Relaxed structures: PdSeS

The amount of P in PdSeS was varied, by putting it in place of one S atom in cells of 24 and 12 atoms. In each cell the atoms and the lattice relaxed.

P substituting for S in PdSeS (Pca21), 12.5% P, relaxed in rev-vdW-DF2 (VASP):
24
Lattice="-5.7636 0.0329 -5.8217 5.7675 -0.0043 -5.8255 5.7999 -6.9347 0.0257" pbc="T T T"
Se 0.598 -1.074 -9.404
Se 3.529 -5.844 -9.345
Pd 2.921 -1.78 -8.779
Pd 5.836 -5.098 -8.719
S 2.277 -4.446 -8.059
S -0.642 -2.42 -8.075
S 5.108 -2.405 -8.069
Se 2.281 -1.122 -6.465
Se -3.484 -1.008 -6.474
Se 5.165 -5.814 -6.43
Pd -0.042 -1.809 -5.85
Pd 5.697 -1.818 -5.854
Pd 8.657 -5.148 -5.812
Pd 2.908 -4.925 -5.782
P 3.548 -2.534 -5.152
S -2.247 -2.372 -5.167
S 6.472 -4.521 -5.121
S 0.649 -4.441 -5.111
Se 0.644 -1.098 -3.586
Se 3.526 -5.842 -3.528
Pd 2.931 -1.857 -2.965
Pd 5.842 -5.124 -2.897
S 2.276 -4.509 -2.195
Se 5.194 -5.865 -0.618

P substituting for S in PdSeS (Pca21), 25% P, relaxed in rev-vdW-DF2 (VASP):
12
Lattice="-6.0746 0.0196 -0.0295 -0.03 0.0174 -6.061 0.0302 -6.0415 0.049" pbc="T T T"
Pd -3.075 -4.374 -6.035
Pd -0.134 -1.571 -6.034
S -5.425 -3.839 -5.398
P -2.384 -2.169 -5.371
Se -2.355 -5.172 -3.664
Se -5.423 -0.833 -3.713
Pd -3 -1.574 -3.1
Pd -6.019 -4.426 -3.014
S -3.667 -3.852 -2.362
S -0.659 -2.155 -2.357
Se -3.684 -0.856 -0.65
Se -0.652 -5.19 -0.611
